Relaxed structures: Co2Ag2AlAs

A uniaxial stress strained Co2Ag2AlAs along [0001]. Positive strain is tensile. Indices refer to the conventional cell of the ordered crystal (P3m1). The atoms and the rest of the lattice relaxed, so that the only stress is the imposed one.

Co2Ag2AlAs (P3m1), +1.5% uniaxial strain along [0001], spin-polarized, relaxed in PBE (GPAW):
{"group": "P3m1", "cell": {"a": 4.031, "c": 6.615}, "sites": [["Ag", "1a", 0, 0, 0.1829], ["Ag", "1b", "1/3", "2/3", 0.9484], ["Al", "1a", 0, 0, 0.7215], ["As", "1c", "2/3", "1/3", 0.407], ["Co", "1b", "1/3", "2/3", 0.497], ["Co", "1c", "2/3", "1/3", 0.7432]]}

Co2Ag2AlAs (P3m1), +3% uniaxial strain along [0001], spin-polarized, relaxed in PBE (GPAW):
{"group": "P3m1", "cell": {"a": 4.017, "c": 6.713}, "sites": [["Ag", "1a", 0, 0, 0.1826], ["Ag", "1b", "1/3", "2/3", 0.9471], ["Al", "1a", 0, 0, 0.7224], ["As", "1c", "2/3", "1/3", 0.4088], ["Co", "1b", "1/3", "2/3", 0.4984], ["Co", "1c", "2/3", "1/3", 0.7408]]}

Co2Ag2AlAs (P3m1), +4.5% uniaxial strain along [0001], spin-polarized, relaxed in PBE (GPAW):
{"group": "P3m1", "cell": {"a": 4.004, "c": 6.811}, "sites": [["Ag", "1a", 0, 0, 0.1822], ["Ag", "1b", "1/3", "2/3", 0.9458], ["Al", "1a", 0, 0, 0.723], ["As", "1c", "2/3", "1/3", 0.4106], ["Co", "1b", "1/3", "2/3", 0.4998], ["Co", "1c", "2/3", "1/3", 0.7386]]}

Co2Ag2AlAs (P3m1), +4.5% uniaxial strain along [0001], other dimensions held, spin-polarized, relaxed in PBE (GPAW):
{"group": "P3m1", "cell": {"a": 4.047, "c": 6.811}, "sites": [["Ag", "1a", 0, 0, 0.1816], ["Ag", "1b", "1/3", "2/3", 0.9441], ["Al", "1a", 0, 0, 0.7252], ["As", "1c", "2/3", "1/3", 0.411], ["Co", "1b", "1/3", "2/3", 0.4997], ["Co", "1c", "2/3", "1/3", 0.7384]]}
